Relaxed structures: ZnTe

In ZnTe, one Zn atom in 16 was replaced by Ru, Pd or W. All runs used one cell of 32 atoms, in which the atoms and the lattice relaxed.

Ru substituting for Zn in ZnTe (F-43m), 1 in 16, spin-polarized, relaxed in r2SCAN:
{"group": "I-43m", "cell": {"a": 12.216}, "sites": [["Ru", "2a", 0, 0, 0], ["Te", "8c", 0.1237, 0.1237, 0.1237], ["Te", "24g", 0.1249, 0.1249, 0.6254], ["Zn", "6b", 0, 0, 0.5], ["Zn", "24g", 0.0006, 0.2498, 0.2498]]}

Ru substituting for Zn in ZnTe (F-43m), 1 in 16, spin-polarized, relaxed in PBEsol:
{"group": "I-43m", "cell": {"a": 12.114}, "sites": [["Ru", "2a", 0, 0, 0], ["Te", "8c", 0.1223, 0.1223, 0.1223], ["Te", "24g", 0.125, 0.125, 0.6255], ["Zn", "6b", 0, 0, 0.5], ["Zn", "24g", 0.0006, 0.2496, 0.2496]]}

Pd substituting for Zn in ZnTe (F-43m), 1 in 16, spin-polarized, relaxed in r2SCAN:
{"group": "I-43m", "cell": {"a": 12.215}, "sites": [["Pd", "2a", 0, 0, 0], ["Te", "8c", 0.1247, 0.1247, 0.1247], ["Te", "24g", 0.1246, 0.1246, 0.6259], ["Zn", "6b", 0, 0, 0.5], ["Zn", "24g", 0.0015, 0.2497, 0.2497]]}

Pd substituting for Zn in ZnTe (F-43m), 1 in 16, spin-polarized, relaxed in PBEsol:
{"group": "I-43m", "cell": {"a": 12.117}, "sites": [["Pd", "2a", 0, 0, 0], ["Te", "8c", 0.1241, 0.1241, 0.1241], ["Te", "24g", 0.1245, 0.1245, 0.6261], ["Zn", "6b", 0, 0, 0.5], ["Zn", "24g", 0.0018, 0.2496, 0.2496]]}

W substituting for Zn in ZnTe (F-43m), 1 in 16, relaxed in r2SCAN:
{"group": "I-43m", "cell": {"a": 12.239}, "sites": [["Te", "8c", 0.1243, 0.1243, 0.1243], ["Te", "24g", 0.1249, 0.3751, 0.3751], ["W", "2a", 0, 0, 0], ["Zn", "6b", 0, 0, 0.5], ["Zn", "24g", 0.0004, 0.2508, 0.7492]]}

W substituting for Zn in ZnTe (F-43m), 1 in 16, relaxed in PBEsol:
{"group": "I-43m", "cell": {"a": 12.144}, "sites": [["Te", "8c", 0.1237, 0.1237, 0.1237], ["Te", "24g", 0.1248, 0.3751, 0.3751], ["W", "2a", 0, 0, 0], ["Zn", "6b", 0, 0, 0.5], ["Zn", "24g", 0.0005, 0.2507, 0.7492]]}
